Relaxed structures: Sc5InN6

Films of Sc5InN6 with (100) faces were cut to different thicknesses. Each has the bulk's composition, and bare surfaces. Indices refer to the conventional cell of the ordered crystal (C2/m). On the cubic axes of the simpler crystal in which Sc and In aren't told apart, (100) is of the type {110}. The in-plane lattice was held at the bulk's, and all atoms relaxed.

The (100) surface of Sc5InN6 (C2/m), 4.8 Å film, relaxed in PBEsol (Quantum ESPRESSO):
12
Lattice="9.0034 0 0 0 3.1865 0 0 0 16.3339" pbc="T T F"
N 2.247 1.593 6.642
N 6.748 1.593 6.57
Sc 0.041 1.593 6.687
Sc 4.461 1.593 6.688
N 0.097 0 8.166
Sc 2.249 0 8.167
N 4.401 0 8.168
In 6.751 0 8.167
Sc 0.037 1.593 9.646
Sc 4.457 1.593 9.647
N 2.251 1.593 9.692
N 6.753 1.593 9.764

The (100) surface of Sc5InN6 (C2/m), 9.5 Å film, relaxed in PBEsol (Quantum ESPRESSO):
24
Lattice="9.0034 0 0 0 3.1865 0 0 0 21.0978" pbc="T T F"
N 6.748 1.593 6.544
Sc 0.011 1.593 6.737
N 2.242 1.593 6.722
Sc 4.486 1.593 6.73
In 6.749 0 8.027
N 0.069 0 8.093
Sc 2.247 0 8.078
N 4.424 0 8.082
Sc 0.013 1.593 9.833
Sc 4.484 1.593 9.82
N 2.248 1.593 9.854
N 6.749 1.593 9.86
N 4.499 0 11.243
N 9.001 0 11.238
Sc 2.263 0 11.278
Sc 6.734 0 11.265
N 2.323 1.593 13.015
Sc 4.499 1.593 13.02
N 6.678 1.593 13.005
In 9.002 1.593 13.07
Sc 2.261 0 14.367
N 4.505 0 14.376
Sc 6.736 0 14.361
N 9.002 0 14.554

The (100) surface of Sc5InN6 (C2/m), 14.3 Å film, relaxed in PBEsol (Quantum ESPRESSO):
36
Lattice="9.0034 0 0 0 3.1865 0 0 0 25.8617" pbc="T T F"
N 6.753 1.593 6.546
Sc 0.012 1.593 6.726
N 2.257 1.593 6.714
Sc 4.478 1.593 6.731
In 6.748 0 8.041
N 0.076 0 8.092
Sc 2.249 0 8.092
N 4.422 0 8.107
Sc 0.01 1.593 9.8
N 2.254 1.593 9.831
Sc 4.484 1.593 9.803
N 6.743 1.593 9.834
N 9.002 0 11.243
Sc 2.258 0 11.324
N 4.496 0 11.316
Sc 6.737 0 11.323
N 2.307 1.593 12.942
Sc 4.498 1.593 12.931
N 6.689 1.593 12.92
In 9 1.593 12.931
Sc 2.259 0 14.539
N 4.499 0 14.546
Sc 6.738 0 14.538
N 8.998 0 14.618
N 2.252 1.593 16.028
N 6.742 1.593 16.031
Sc 4.511 1.593 16.058
Sc 8.986 1.593 16.062
In 2.248 0 17.821
N 4.574 0 17.755
Sc 6.746 0 17.77
N 8.92 0 17.769
Sc 4.518 1.593 19.13
N 6.739 1.593 19.148
Sc 8.984 1.593 19.136
N 2.243 1.593 19.316
